Relaxed structures: AgCd2InSe4

In AgCd2InSe4, every In atom was replaced by Al, Ga or Tl. Each began in the structure of AgCd2InSe4, and the atoms and the lattice relaxed within its symmetry.

AgCd2InSe4 (I-42m), relaxed in OFR2 (VASP):
{"group": "I-42m", "cell": {"a": 6.095, "c": 11.992}, "sites": [["Ag", "2a", 0, 0, 0], ["Cd", "4d", 0, 0.5, 0.25], ["In", "2b", 0, 0, 0.5], ["Se", "8i", 0.2481, 0.2481, 0.6227]]}

AgCd2InSe4 (I-42m), relaxed in sX-LDA (VASP):
{"group": "I-42m", "cell": {"a": 6.079, "c": 11.939}, "sites": [["Ag", "2a", 0, 0, 0], ["Cd", "4d", 0, 0.5, 0.25], ["In", "2b", 0, 0, 0.5], ["Se", "8i", 0.2452, 0.2452, 0.6233]]}

AgCd2InSe4 (I-42m), relaxed in optB88-vdW (CP2K):
{"group": "I-42m", "cell": {"a": 6.238, "c": 12.234}, "sites": [["Ag", "2a", 0, 0, 0], ["Cd", "4d", 0, 0.5, 0.25], ["In", "2b", 0, 0, 0.5], ["Se", "8i", 0.2473, 0.2473, 0.6229]]}

AgCd2AlSe4 (I-42m), relaxed in OFR2 (VASP):
{"group": "I-42m", "cell": {"a": 6.021, "c": 11.534}, "sites": [["Ag", "2a", 0, 0, 0], ["Al", "2b", 0, 0, 0.5], ["Cd", "4d", 0, 0.5, 0.25], ["Se", "8i", 0.2331, 0.2331, 0.616]]}

AgCd2AlSe4 (I-42m), relaxed in optB88-vdW (CP2K):
{"group": "I-42m", "cell": {"a": 6.161, "c": 11.692}, "sites": [["Ag", "2a", 0, 0, 0], ["Al", "2b", 0, 0, 0.5], ["Cd", "4d", 0, 0.5, 0.25], ["Se", "8i", 0.2305, 0.2305, 0.6155]]}

AgCd2GaSe4 (I-42m), relaxed in PBEsol (our DFT code):
{"group": "I-42m", "cell": {"a": 6.002, "c": 11.624}, "sites": [["Ag", "2a", 0, 0, 0], ["Cd", "4d", 0, 0.5, 0.25], ["Ga", "2b", 0, 0, 0.5], ["Se", "8i", 0.2364, 0.2364, 0.6169]]}

AgCd2GaSe4 (I-42m), relaxed in OFR2 (VASP):
{"group": "I-42m", "cell": {"a": 6.024, "c": 11.568}, "sites": [["Ag", "2a", 0, 0, 0], ["Cd", "4d", 0, 0.5, 0.25], ["Ga", "2b", 0, 0, 0.5], ["Se", "8i", 0.2347, 0.2347, 0.6166]]}

AgCd2GaSe4 (I-42m), relaxed in optB88-vdW (CP2K):
{"group": "I-42m", "cell": {"a": 6.171, "c": 11.795}, "sites": [["Ag", "2a", 0, 0, 0], ["Cd", "4d", 0, 0.5, 0.25], ["Ga", "2b", 0, 0, 0.5], ["Se", "8i", 0.2341, 0.2341, 0.617]]}

AgCd2TlSe4 (I-42m), relaxed in PBEsol (our DFT code):
{"group": "I-42m", "cell": {"a": 6.104, "c": 12.138}, "sites": [["Ag", "2a", 0, 0, 0], ["Cd", "4d", 0, 0.5, 0.25], ["Se", "8i", 0.2443, 0.2443, 0.1252], ["Tl", "2b", 0, 0, 0.5]]}

AgCd2TlSe4 (I-42m), relaxed in OFR2 (VASP):
{"group": "I-42m", "cell": {"a": 6.12, "c": 12.134}, "sites": [["Ag", "2a", 0, 0, 0], ["Cd", "4d", 0, 0.5, 0.25], ["Se", "8i", 0.2454, 0.2454, 0.1252], ["Tl", "2b", 0, 0, 0.5]]}

AgCd2TlSe4 (I-42m), relaxed in sX-LDA (VASP):
{"group": "I-42m", "cell": {"a": 6.096, "c": 12.091}, "sites": [["Ag", "2a", 0, 0, 0], ["Cd", "4d", 0, 0.5, 0.25], ["Se", "8i", 0.2496, 0.2496, 0.1255], ["Tl", "2b", 0, 0, 0.5]]}

AgCd2TlSe4 (I-42m), relaxed in optB88-vdW (CP2K):
{"group": "I-42m", "cell": {"a": 6.26, "c": 12.444}, "sites": [["Ag", "2a", 0, 0, 0], ["Cd", "4d", 0, 0.5, 0.25], ["Se", "8i", 0.2453, 0.2453, 0.1258], ["Tl", "2b", 0, 0, 0.5]]}

AgCd2GaSe4 (I-42m), held on the lattice of AgCd2InSe4, relaxed in r2SCAN (our DFT code):
{"group": "I-42m", "cell": {"a": 6.148, "c": 12.049}, "sites": [["Ag", "2a", 0, 0, 0], ["Cd", "4d", 0, 0.5, 0.25], ["Ga", "2b", 0, 0, 0.5], ["Se", "8i", 0.2315, 0.2315, 0.6172]]}

AgCd2GaSe4 (I-42m), held on the lattice of AgCd2InSe4, relaxed in PBEsol (our DFT code):
{"group": "I-42m", "cell": {"a": 6.077, "c": 12.002}, "sites": [["Ag", "2a", 0, 0, 0], ["Cd", "4d", 0, 0.5, 0.25], ["Ga", "2b", 0, 0, 0.5], ["Se", "8i", 0.2356, 0.2356, 0.6169]]}

AgCd2GaSe4 (I-42m), held on the lattice of AgCd2InSe4, relaxed in OFR2 (VASP):
{"group": "I-42m", "cell": {"a": 6.095, "c": 11.991}, "sites": [["Ag", "2a", 0, 0, 0], ["Cd", "4d", 0, 0.5, 0.25], ["Ga", "2b", 0, 0, 0.5], ["Se", "8i", 0.2336, 0.2336, 0.6167]]}

AgCd2GaSe4 (I-42m), held on the lattice of AgCd2InSe4, relaxed in optB88-vdW (CP2K):
{"group": "I-42m", "cell": {"a": 6.238, "c": 12.234}, "sites": [["Ag", "2a", 0, 0, 0], ["Cd", "4d", 0, 0.5, 0.25], ["Ga", "2b", 0, 0, 0.5], ["Se", "8i", 0.2332, 0.2332, 0.6171]]}
